Relaxed structures: LiC12

Sheets with different numbers of (0001) layers were taken from layered LiC12, stacked as in the bulk. Each sheet stands free in vacuum, and its atoms and in-plane lattice relaxed.

LiC12 (P6/mmm), relaxed in r2SCAN+D3(BJ) (VASP):
{"group": "P6/mmm", "cell": {"a": 4.277, "c": 6.954}, "sites": [["C", "12n", 0, 0.3332, 0.2663], ["Li", "1a", 0, 0, 0]]}

A sheet of LiC12 (P6/mmm), 1 layer, relaxed in r2SCAN+D3(BJ) (VASP):
13
Lattice="4.2796 0 0 -2.1398 3.7063 0 0 0 16.7231" pbc="T T F"
C 1.426 0 6.509
C 2.853 0 6.509
C -0.713 1.235 6.509
C 0.713 1.235 6.509
C -1.427 2.471 6.509
C 1.427 2.471 6.509
Li 0 0 8.362
C 1.426 0 10.214
C 2.853 0 10.214
C -0.713 1.235 10.214
C 0.713 1.235 10.214
C -1.427 2.471 10.214
C 1.427 2.471 10.214

A sheet of LiC12 (P6/mmm), 1 layer, relaxed in rev-vdW-DF2 (VASP):
13
Lattice="4.2956 0 0 -2.1478 3.7201 0 0 0 16.7231" pbc="T T F"
C 1.432 0 6.505
C 2.864 0 6.505
C -0.716 1.24 6.505
C 0.716 1.24 6.505
C -1.432 2.48 6.505
C 1.432 2.48 6.505
Li 0 0 8.362
C 1.432 0 10.218
C 2.864 0 10.218
C -0.716 1.24 10.218
C 0.716 1.24 10.218
C -1.432 2.48 10.218
C 1.432 2.48 10.218

A sheet of LiC12 (P6/mmm), 2 layers, relaxed in r2SCAN+D3(BJ) (VASP):
26
Lattice="4.2783 0 0 -2.1392 3.7051 0 0 0 23.6449" pbc="T T F"
C 1.426 0 6.488
C 2.852 0 6.488
C -0.713 1.235 6.488
C 0.713 1.235 6.488
C -1.426 2.47 6.488
C 1.426 2.47 6.488
Li 0 0 8.348
C 1.426 0 10.189
C 2.853 0 10.189
C -0.713 1.235 10.189
C 0.713 1.235 10.189
C -1.426 2.471 10.189
C 1.426 2.471 10.189
C 1.426 0 13.456
C 2.853 0 13.456
C -0.713 1.235 13.456
C 0.713 1.235 13.456
C -1.426 2.471 13.456
C 1.426 2.471 13.456
Li 0 0 15.297
C 1.426 0 17.157
C 2.852 0 17.157
C -0.713 1.235 17.157
C 0.713 1.235 17.157
C -1.426 2.47 17.157
C 1.426 2.47 17.157

A sheet of LiC12 (P6/mmm), 2 layers, relaxed in rev-vdW-DF2 (VASP):
26
Lattice="4.2957 0 0 -2.1478 3.7202 0 0 0 23.6449" pbc="T T F"
C 1.432 0 6.51
C 2.864 0 6.51
C -0.716 1.24 6.51
C 0.716 1.24 6.51
C -1.432 2.48 6.51
C 1.432 2.48 6.51
Li 0 0 8.371
C 1.431 0 10.215
C 2.864 0 10.215
C -0.716 1.24 10.215
C 0.716 1.24 10.215
C -1.432 2.481 10.215
C 1.432 2.481 10.215
C 1.431 0 13.43
C 2.864 0 13.43
C -0.716 1.24 13.43
C 0.716 1.24 13.43
C -1.432 2.481 13.43
C 1.432 2.481 13.43
Li 0 0 15.274
C 1.432 0 17.135
C 2.864 0 17.135
C -0.716 1.24 17.135
C 0.716 1.24 17.135
C -1.432 2.48 17.135
C 1.432 2.48 17.135

A sheet of LiC12 (P6/mmm), 3 layers, relaxed in r2SCAN+D3(BJ) (VASP):
39
Lattice="4.2782 0 0 -2.1391 3.705 0 0 0 30.5667" pbc="T T F"
C 1.426 0 6.46
C 2.852 0 6.46
C -0.713 1.235 6.46
C 0.713 1.235 6.46
C -1.426 2.47 6.46
C 1.426 2.47 6.46
Li 0 0 8.322
C 1.425 0 10.162
C 2.853 0 10.162
C -0.713 1.235 10.162
C 0.713 1.235 10.162
C -1.426 2.471 10.162
C 1.426 2.471 10.162
C 1.426 0 13.433
C 2.853 0 13.433
C -0.713 1.235 13.433
C 0.713 1.235 13.433
C -1.426 2.47 13.433
C 1.426 2.47 13.433
Li 0 0 15.283
C 1.426 0 17.133
C 2.853 0 17.133
C -0.713 1.235 17.133
C 0.713 1.235 17.133
C -1.426 2.47 17.133
C 1.426 2.47 17.133
C 1.425 0 20.404
C 2.853 0 20.404
C -0.713 1.235 20.404
C 0.713 1.235 20.404
C -1.426 2.471 20.404
C 1.426 2.471 20.404
Li 0 0 22.245
C 1.426 0 24.107
C 2.852 0 24.107
C -0.713 1.235 24.107
C 0.713 1.235 24.107
C -1.426 2.47 24.107
C 1.426 2.47 24.107

A sheet of LiC12 (P6/mmm), 3 layers, relaxed in rev-vdW-DF2 (VASP):
39
Lattice="4.2953 0 0 -2.1477 3.7199 0 0 0 30.5667" pbc="T T F"
C 1.432 0 6.483
C 2.864 0 6.483
C -0.716 1.24 6.483
C 0.716 1.24 6.483
C -1.432 2.48 6.483
C 1.432 2.48 6.483
Li 0 0 8.349
C 1.431 0 10.199
C 2.864 0 10.199
C -0.716 1.239 10.199
C 0.716 1.239 10.199
C -1.432 2.48 10.199
C 1.432 2.48 10.199
C 1.431 0 13.416
C 2.864 0 13.416
C -0.716 1.239 13.416
C 0.716 1.239 13.416
C -1.432 2.48 13.416
C 1.432 2.48 13.416
Li 0 0 15.283
C 1.431 0 17.151
C 2.864 0 17.151
C -0.716 1.239 17.151
C 0.716 1.239 17.151
C -1.432 2.48 17.151
C 1.432 2.48 17.151
C 1.431 0 20.368
C 2.864 0 20.368
C -0.716 1.239 20.368
C 0.716 1.239 20.368
C -1.432 2.48 20.368
C 1.432 2.48 20.368
Li 0 0 22.218
C 1.432 0 24.084
C 2.864 0 24.084
C -0.716 1.24 24.084
C 0.716 1.24 24.084
C -1.432 2.48 24.084
C 1.432 2.48 24.084
